Relaxed structures: HfTiC2

Biaxial strain was applied to HfTiC2 in the (0001) plane. Positive strain is tensile. Indices refer to the conventional cell of the ordered crystal (R-3m). On the cubic axes of the simpler crystal in which Ti and Hf aren't told apart, (0001) is of the type {111}. The atoms and the rest of the lattice relaxed, so that the only stress is the imposed one.

HfTiC2 (R-3m), -0.75% biaxial strain in the (0001) plane, relaxed in r2SCAN (VASP):
{"group": "R-3m", "cell": {"a": 3.158, "c": 15.576}, "sites": [["C", "6c", 0, 0, 0.2461], ["Hf", "3a", 0, 0, 0], ["Ti", "3b", 0, 0, 0.5]]}

HfTiC2 (R-3m), -0.75% biaxial strain in the (0001) plane, relaxed in PBE (Quantum ESPRESSO):
{"group": "R-3m", "cell": {"a": 3.165, "c": 15.607}, "sites": [["C", "6c", 0, 0, 0.2457], ["Hf", "3a", 0, 0, 0], ["Ti", "3b", 0, 0, 0.5]]}

HfTiC2 (R-3m), -1.5% biaxial strain in the (0001) plane, relaxed in r2SCAN (VASP):
{"group": "R-3m", "cell": {"a": 3.134, "c": 15.636}, "sites": [["C", "6c", 0, 0, 0.246], ["Hf", "3a", 0, 0, 0], ["Ti", "3b", 0, 0, 0.5]]}

HfTiC2 (R-3m), -1.5% biaxial strain in the (0001) plane, relaxed in PBE (Quantum ESPRESSO):
{"group": "R-3m", "cell": {"a": 3.141, "c": 15.673}, "sites": [["C", "6c", 0, 0, 0.2456], ["Hf", "3a", 0, 0, 0], ["Ti", "3b", 0, 0, 0.5]]}

HfTiC2 (R-3m), -2.25% biaxial strain in the (0001) plane, relaxed in r2SCAN (VASP):
{"group": "R-3m", "cell": {"a": 3.11, "c": 15.698}, "sites": [["C", "6c", 0, 0, 0.246], ["Hf", "3a", 0, 0, 0], ["Ti", "3b", 0, 0, 0.5]]}

HfTiC2 (R-3m), -2.25% biaxial strain in the (0001) plane, relaxed in PBE (Quantum ESPRESSO):
{"group": "R-3m", "cell": {"a": 3.117, "c": 15.74}, "sites": [["C", "6c", 0, 0, 0.2455], ["Hf", "3a", 0, 0, 0], ["Ti", "3b", 0, 0, 0.5]]}

HfTiC2 (R-3m), -2.25% biaxial strain in the (0001) plane, other dimensions held, relaxed in r2SCAN (VASP):
{"group": "R-3m", "cell": {"a": 3.11, "c": 15.515}, "sites": [["C", "6c", 0, 0, 0.2459], ["Hf", "3a", 0, 0, 0], ["Ti", "3b", 0, 0, 0.5]]}

HfTiC2 (R-3m), -2.25% biaxial strain in the (0001) plane, other dimensions held, relaxed in PBE (Quantum ESPRESSO):
{"group": "R-3m", "cell": {"a": 3.117, "c": 15.542}, "sites": [["C", "6c", 0, 0, 0.2454], ["Hf", "3a", 0, 0, 0], ["Ti", "3b", 0, 0, 0.5]]}
